Relaxed structures: MnBiAsO5

In MnBiAsO5, every Mn atom was replaced by Zn or Cd. Each began in the structure of MnBiAsO5, and the atoms and the lattice relaxed within its symmetry.

MnBiAsO5 (P-1), spin-polarized, relaxed in HSE06 (VASP):
{"group": "P-1", "cell": {"a": 5.407, "b": 6.95, "c": 6.954, "alpha": 109.58, "beta": 108.55, "gamma": 96.92}, "sites": [["As", "2i", 0.3476, 0.3209, 0.617], ["Bi", "2i", 0.0953, 0.2563, 0.0327], ["Mn", "2i", 0.3287, 0.8696, 0.7177], ["O", "2i", 0.0954, 0.2791, 0.3748], ["O", "2i", 0.2253, 0.1664, 0.7277], ["O", "2i", 0.2622, 0.0029, 0.0458], ["O", "2i", 0.3723, 0.7408, 0.413], ["O", "2i", 0.4307, 0.5815, 0.7868]]}

MnBiAsO5 (P-1), spin-polarized, relaxed in PBEsol (VASP):
{"group": "P-1", "cell": {"a": 5.348, "b": 6.885, "c": 6.895, "alpha": 109.35, "beta": 95.71, "gamma": 109.8}, "sites": [["As", "2i", 0.3538, 0.6177, 0.321], ["Bi", "2i", 0.0811, 0.0188, 0.2556], ["Mn", "2i", 0.3257, 0.7202, 0.8642], ["O", "2i", 0.0893, 0.3689, 0.2808], ["O", "2i", 0.2286, 0.724, 0.1573], ["O", "2i", 0.2699, 0.0485, 0.0031], ["O", "2i", 0.3559, 0.4106, 0.7419], ["O", "2i", 0.4334, 0.7933, 0.5853]]}

MnBiAsO5 (P-1), spin-polarized, relaxed in r2SCAN (VASP):
{"group": "P-1", "cell": {"a": 5.372, "b": 6.915, "c": 6.918, "alpha": 109.44, "beta": 109.33, "gamma": 96.07}, "sites": [["As", "2i", 0.3503, 0.3219, 0.619], ["Bi", "2i", 0.0851, 0.2561, 0.0244], ["Mn", "2i", 0.3259, 0.8659, 0.7172], ["O", "2i", 0.0942, 0.282, 0.3733], ["O", "2i", 0.2244, 0.1618, 0.7244], ["O", "2i", 0.266, 0.0031, 0.0476], ["O", "2i", 0.3638, 0.7403, 0.4084], ["O", "2i", 0.4299, 0.5829, 0.7921]]}

ZnBiAsO5 (P-1), relaxed in PBEsol (VASP):
{"group": "P-1", "cell": {"a": 5.216, "b": 6.875, "c": 6.878, "alpha": 110.4, "beta": 108.44, "gamma": 96.07}, "sites": [["As", "2i", 0.3433, 0.3171, 0.6151], ["Bi", "2i", 0.084, 0.2599, 0.0263], ["O", "2i", 0.0772, 0.2776, 0.3702], ["O", "2i", 0.223, 0.1523, 0.7235], ["O", "2i", 0.2724, 0.0066, 0.0545], ["O", "2i", 0.3577, 0.7385, 0.4163], ["O", "2i", 0.4226, 0.5813, 0.7986], ["Zn", "2i", 0.3342, 0.8695, 0.7216]]}

ZnBiAsO5 (P-1), relaxed in r2SCAN (VASP):
{"group": "P-1", "cell": {"a": 5.22, "b": 6.886, "c": 6.894, "alpha": 110.43, "beta": 108.33, "gamma": 96.13}, "sites": [["As", "2i", 0.3416, 0.3164, 0.6148], ["Bi", "2i", 0.0852, 0.2596, 0.0284], ["O", "2i", 0.078, 0.276, 0.3725], ["O", "2i", 0.2249, 0.1546, 0.7246], ["O", "2i", 0.2719, 0.0074, 0.0551], ["O", "2i", 0.364, 0.74, 0.4192], ["O", "2i", 0.4213, 0.5785, 0.7949], ["Zn", "2i", 0.3343, 0.8707, 0.7209]]}

CdBiAsO5 (P-1), relaxed in PBEsol (VASP):
{"group": "P-1", "cell": {"a": 5.474, "b": 6.97, "c": 7.048, "alpha": 107.98, "beta": 96.44, "gamma": 110.75}, "sites": [["As", "2i", 0.3563, 0.628, 0.3302], ["Bi", "2i", 0.0798, 0.0184, 0.2524], ["Cd", "2i", 0.3163, 0.7004, 0.8663], ["O", "2i", 0.1136, 0.3742, 0.2979], ["O", "2i", 0.1975, 0.7165, 0.1713], ["O", "2i", 0.2578, 0.0434, 0.0037], ["O", "2i", 0.3575, 0.3775, 0.7409], ["O", "2i", 0.4417, 0.8006, 0.5844]]}

ZnBiAsO5 (P-1), held on the lattice of MnBiAsO5, relaxed in HSE06 (VASP):
{"group": "P-1", "cell": {"a": 5.407, "b": 6.952, "c": 6.954, "alpha": 109.6, "beta": 108.51, "gamma": 96.93}, "sites": [["As", "2i", 0.3469, 0.3119, 0.6064], ["Bi", "2i", 0.1034, 0.2568, 0.0347], ["O", "2i", 0.0836, 0.2696, 0.3692], ["O", "2i", 0.2393, 0.163, 0.7291], ["O", "2i", 0.2684, 0.0039, 0.0461], ["O", "2i", 0.3775, 0.7502, 0.4343], ["O", "2i", 0.4362, 0.5727, 0.7786], ["Zn", "2i", 0.3353, 0.8783, 0.7262]]}

ZnBiAsO5 (P-1), held on the lattice of MnBiAsO5, relaxed in PBEsol (VASP):
{"group": "P-1", "cell": {"a": 5.348, "b": 6.885, "c": 6.896, "alpha": 109.35, "beta": 95.71, "gamma": 109.79}, "sites": [["As", "2i", 0.3501, 0.6101, 0.3149], ["Bi", "2i", 0.0865, 0.0207, 0.2553], ["O", "2i", 0.0784, 0.3652, 0.2748], ["O", "2i", 0.2345, 0.7255, 0.1565], ["O", "2i", 0.2722, 0.0505, 0.004], ["O", "2i", 0.3614, 0.4222, 0.747], ["O", "2i", 0.4359, 0.7884, 0.5783], ["Zn", "2i", 0.3318, 0.7238, 0.8694]]}

ZnBiAsO5 (P-1), held on the lattice of MnBiAsO5, relaxed in r2SCAN (VASP):
{"group": "P-1", "cell": {"a": 5.372, "b": 6.915, "c": 6.917, "alpha": 109.43, "beta": 109.33, "gamma": 96.07}, "sites": [["As", "2i", 0.347, 0.3137, 0.6093], ["Bi", "2i", 0.092, 0.2559, 0.0263], ["O", "2i", 0.0793, 0.2726, 0.3684], ["O", "2i", 0.2364, 0.1587, 0.7269], ["O", "2i", 0.2713, 0.0045, 0.0505], ["O", "2i", 0.3708, 0.7481, 0.4273], ["O", "2i", 0.4332, 0.5752, 0.784], ["Zn", "2i", 0.3331, 0.8718, 0.7232]]}
